Trigonal Pb2W2S3Se5 from first principles

Pb2W2S3Se5 was modelled from Sn2Mo2S3Se5 (P3m1; itself made from SnSe2 by substitution) by replacing Mo by W, then replacing Sn by Pb.

How was it computed?
We optimised the atoms and lattice with plane-wave r2SCAN+rVV10 in VASP, keeping the symmetry. We then ran rMGGAC (VASP) on the result. For comparison we relaxed it with rev-vdW-DF2 (VASP).

Computing times, on virtual CPUs of a shared Intel Xeon server
Method | k-points | One run
r2SCAN+rVV10 (VASP) | 11×11×2 | 4.1 min on 16 CPUs
rev-vdW-DF2 (VASP) | 11×11×2 | 2.1 min on 12 CPUs
rMGGAC (VASP) | 11×11×2 | 2.1 min on 16 CPUs
LAK (VASP) | 11×11×2 | 16 min on 4 CPUs
HSE06 (VASP) | 6×6×1 | 12 min on 16 CPUs
HSEsol (VASP) | 6×6×1 | 7.8 min on 16 CPUs
One run is the wall time to compute the 12-atom cell from scratch, at fixed geometry with those k-points, plus any analysis of its bands, orbitals and charges, which differs between methods.

A machine-learned potential finds that this structure, once disturbed, distorts and gains at least 80 meV per atom. The formation energy's elemental references include the S8 molecule. rMGGAC is the meta-GGA MGGAC with a revised correlation, which also depends on the kinetic energy density. The density of states is a broadened average over interpolated bands, and can be 20% or more from the value at the Fermi level itself.

What does the calculation predict?
Method | Formation energy (eV/atom) | Volume per atom (Å³) | Density of states within 0.4 eV of E_F (states/eV per atom)
r2SCAN+rVV10 | −0.147 | 23.04 | 0.50
rev-vdW-DF2 | −0.108 | 22.66 | 0.70
rMGGAC | n/a | n/a | 0.42

It has no band gap in r2SCAN+rVV10, and the states at the Fermi level are mainly W d and Se p.

Where are the atoms?
The crystal is trigonal, P3m1 (No. 156), with a = 3.611 Å, c = 24.480 Å. Its sites are S 1b (1/3, 2/3, 0.0611), 1b (1/3, 2/3, 0.3197), 1b (1/3, 2/3, 0.5543); Se 1c (2/3, 1/3, 0.1808), 1c (2/3, 1/3, 0.4368), 1c (2/3, 1/3, 0.6741), 1c (2/3, 1/3, 0.9436), 1b (1/3, 2/3, 0.8209); W 1a (0, 0, 0.0074), 1a (0, 0, 0.5004); Pb 1a (0, 0, 0.2534), 1a (0, 0, 0.7473).